Relaxed structures: Ta2NbWS8

One point defect at a time was put into Ta2NbWS8: S vacancy (site 8 of 8); Nb vacancy; W vacancy. The perfect cell has 48 atoms. Its lattice was held, and the atoms relaxed.

Ta2NbWS8 (P3m1), relaxed in r2SCAN+rVV10:
{"group": "P3m1", "cell": {"a": 3.289, "c": 24.736}, "sites": [["Nb", "1a", 0, 0, 0.3755], ["S", "1a", 0, 0, 0.062], ["S", "1a", 0, 0, 0.1885], ["S", "1a", 0, 0, 0.5632], ["S", "1a", 0, 0, 0.6863], ["S", "1c", "2/3", "1/3", 0.3122], ["S", "1c", "2/3", "1/3", 0.4391], ["S", "1c", "2/3", "1/3", 0.8112], ["S", "1c", "2/3", "1/3", 0.9376], ["Ta", "1a", 0, 0, 0.8745], ["Ta", "1c", "2/3", "1/3", 0.1253], ["W", "1c", "2/3", "1/3", 0.6247]]}

A neutral S vacancy (site 8 of 8) in Ta2NbWS8 (P3m1), 48-atom cell, relaxed in r2SCAN+rVV10:
{"group": "P3m1", "cell": {"a": 6.577, "c": 24.736}, "sites": [["Nb", "1a", 0, 0, 0.3758], ["Nb", "3d", 0.0103, 0.5052, 0.376], ["S", "1a", 0, 0, 0.0611], ["S", "1a", 0, 0, 0.1888], ["S", "1a", 0, 0, 0.5652], ["S", "1b", "1/3", "2/3", 0.3108], ["S", "1b", "1/3", "2/3", 0.4413], ["S", "1b", "1/3", "2/3", 0.812], ["S", "1b", "1/3", "2/3", 0.935], ["S", "3d", 0.0028, 0.5014, 0.6864], ["S", "3d", 0.3306, 0.1653, 0.8098], ["S", "3d", 0.3306, 0.1653, 0.9373], ["S", "3d", 0.3351, 0.1675, 0.4388], ["S", "3d", 0.3356, 0.1678, 0.3133], ["S", "3d", 0.5004, 0.0008, 0.062], ["S", "3d", 0.5005, 0.0009, 0.188], ["S", "3d", 0.503, 0.0059, 0.5638], ["Ta", "1a", 0, 0, 0.8737], ["Ta", "1b", "1/3", "2/3", 0.125], ["Ta", "3d", 0.3297, 0.1648, 0.125], ["Ta", "3d", 0.5052, 0.0104, 0.8737], ["W", "1b", "1/3", "2/3", 0.6249], ["W", "3d", 0.3297, 0.1648, 0.6255]]}

A neutral S vacancy (site 8 of 8) in Ta2NbWS8 (P3m1), 48-atom cell, relaxed in rVV10:
{"group": "P3m1", "cell": {"a": 6.656, "c": 24.727}, "sites": [["Nb", "1a", 0, 0, 0.3758], ["Nb", "3d", 0.0002, 0.5001, 0.376], ["S", "1a", 0, 0, 0.0608], ["S", "1a", 0, 0, 0.1892], ["S", "1a", 0, 0, 0.5642], ["S", "1b", "1/3", "2/3", 0.3118], ["S", "1b", "1/3", "2/3", 0.4404], ["S", "1b", "1/3", "2/3", 0.8095], ["S", "1b", "1/3", "2/3", 0.9376], ["S", "3d", 0.0025, 0.5013, 0.6875], ["S", "3d", 0.333, 0.1665, 0.4404], ["S", "3d", 0.3331, 0.1665, 0.8093], ["S", "3d", 0.3331, 0.1666, 0.9377], ["S", "3d", 0.3335, 0.1668, 0.3118], ["S", "3d", 0.5, 0, 0.1892], ["S", "3d", 0.5, 0, 0.0608], ["S", "3d", 0.5028, 0.0057, 0.563], ["Ta", "1a", 0, 0, 0.8736], ["Ta", "1b", "1/3", "2/3", 0.125], ["Ta", "3d", 0.3333, 0.1666, 0.125], ["Ta", "3d", 0.5003, 0.0007, 0.8737], ["W", "1b", "1/3", "2/3", 0.625], ["W", "3d", 0.329, 0.1645, 0.6256]]}

A neutral Nb vacancy in Ta2NbWS8 (P3m1), 48-atom cell, relaxed in r2SCAN+rVV10:
{"group": "P3m1", "cell": {"a": 6.577, "c": 24.736}, "sites": [["Nb", "3d", 0.3213, 0.1606, 0.3758], ["S", "1b", "1/3", "2/3", 0.0619], ["S", "1b", "1/3", "2/3", 0.1883], ["S", "1b", "1/3", "2/3", 0.5632], ["S", "1b", "1/3", "2/3", 0.6863], ["S", "1c", "2/3", "1/3", 0.3137], ["S", "1c", "2/3", "1/3", 0.438], ["S", "1c", "2/3", "1/3", 0.8111], ["S", "1c", "2/3", "1/3", 0.9375], ["S", "3d", 0.1606, 0.3212, 0.4398], ["S", "3d", 0.1608, 0.3217, 0.3119], ["S", "3d", 0.1667, 0.3334, 0.8111], ["S", "3d", 0.1667, 0.3334, 0.9376], ["S", "3d", 0.333, 0.1665, 0.6864], ["S", "3d", 0.3332, 0.1666, 0.0617], ["S", "3d", 0.3338, 0.1669, 0.1882], ["S", "3d", 0.334, 0.167, 0.5634], ["Ta", "1b", "1/3", "2/3", 0.8744], ["Ta", "1c", "2/3", "1/3", 0.1248], ["Ta", "3d", 0.1664, 0.3328, 0.1251], ["Ta", "3d", 0.3332, 0.1666, 0.8744], ["W", "1c", "2/3", "1/3", 0.625], ["W", "3d", 0.1667, 0.3333, 0.6248]]}

A neutral Nb vacancy in Ta2NbWS8 (P3m1), 48-atom cell, relaxed in rVV10:
{"group": "P3m1", "cell": {"a": 6.656, "c": 24.727}, "sites": [["Nb", "3d", 0.506, 0.0119, 0.3757], ["S", "1a", 0, 0, 0.061], ["S", "1a", 0, 0, 0.1894], ["S", "1a", 0, 0, 0.5623], ["S", "1a", 0, 0, 0.6872], ["S", "1b", "1/3", "2/3", 0.3129], ["S", "1b", "1/3", "2/3", 0.4386], ["S", "1b", "1/3", "2/3", 0.8102], ["S", "1b", "1/3", "2/3", 0.9385], ["S", "3d", 0.0005, 0.5003, 0.1891], ["S", "3d", 0.0008, 0.5004, 0.5624], ["S", "3d", 0.3333, 0.1666, 0.9385], ["S", "3d", 0.3333, 0.1667, 0.8102], ["S", "3d", 0.3434, 0.1717, 0.3113], ["S", "3d", 0.3445, 0.1722, 0.4404], ["S", "3d", 0.5002, 0.0004, 0.6873], ["S", "3d", 0.5002, 0.0004, 0.0608], ["Ta", "1a", 0, 0, 0.8744], ["Ta", "1b", "1/3", "2/3", 0.1248], ["Ta", "3d", 0.3334, 0.1667, 0.1252], ["Ta", "3d", 0.5, 0, 0.8744], ["W", "1b", "1/3", "2/3", 0.625], ["W", "3d", 0.3334, 0.1667, 0.6247]]}

A neutral W vacancy in Ta2NbWS8 (P3m1), 48-atom cell, relaxed in r2SCAN+rVV10:
{"group": "P3m1", "cell": {"a": 6.577, "c": 24.736}, "sites": [["Nb", "1c", "2/3", "1/3", 0.3763], ["Nb", "3d", 0.1713, 0.3427, 0.3767], ["S", "1a", 0, 0, 0.3148], ["S", "1a", 0, 0, 0.4387], ["S", "1a", 0, 0, 0.8117], ["S", "1a", 0, 0, 0.9349], ["S", "1c", "2/3", "1/3", 0.0606], ["S", "1c", "2/3", "1/3", 0.1899], ["S", "1c", "2/3", "1/3", 0.5652], ["S", "1c", "2/3", "1/3", 0.6841], ["S", "3d", 0.1676, 0.3352, 0.0625], ["S", "3d", 0.1676, 0.3353, 0.188], ["S", "3d", 0.1736, 0.3472, 0.5624], ["S", "3d", 0.1738, 0.3477, 0.687], ["S", "3d", 0.5009, 0.0018, 0.3127], ["S", "3d", 0.5011, 0.0022, 0.9372], ["S", "3d", 0.5014, 0.0027, 0.4404], ["S", "3d", 0.5015, 0.0031, 0.8098], ["Ta", "1a", 0, 0, 0.1253], ["Ta", "1c", "2/3", "1/3", 0.8738], ["Ta", "3d", 0.1717, 0.3434, 0.8734], ["Ta", "3d", 0.5041, 0.0082, 0.1253], ["W", "3d", 0.0202, 0.5101, 0.6246]]}

A neutral W vacancy in Ta2NbWS8 (P3m1), 48-atom cell, relaxed in rVV10:
{"group": "P3m1", "cell": {"a": 6.656, "c": 24.727}, "sites": [["Nb", "1a", 0, 0, 0.3761], ["Nb", "3d", 0.5002, 0.0004, 0.3766], ["S", "1a", 0, 0, 0.0611], ["S", "1a", 0, 0, 0.1895], ["S", "1a", 0, 0, 0.5642], ["S", "1a", 0, 0, 0.6851], ["S", "1b", "1/3", "2/3", 0.3124], ["S", "1b", "1/3", "2/3", 0.441], ["S", "1b", "1/3", "2/3", 0.8091], ["S", "1b", "1/3", "2/3", 0.9375], ["S", "3d", 0, 0.5, 0.1895], ["S", "3d", 0, 0.5, 0.0611], ["S", "3d", 0.3325, 0.1663, 0.4408], ["S", "3d", 0.3326, 0.1663, 0.8094], ["S", "3d", 0.3337, 0.1669, 0.9377], ["S", "3d", 0.3338, 0.1669, 0.3122], ["S", "3d", 0.5064, 0.0127, 0.5617], ["S", "3d", 0.5067, 0.0133, 0.6878], ["Ta", "1a", 0, 0, 0.8738], ["Ta", "1b", "1/3", "2/3", 0.1253], ["Ta", "3d", 0.3334, 0.1667, 0.1253], ["Ta", "3d", 0.5001, 0.0002, 0.8734], ["W", "3d", 0.3521, 0.1761, 0.6246]]}
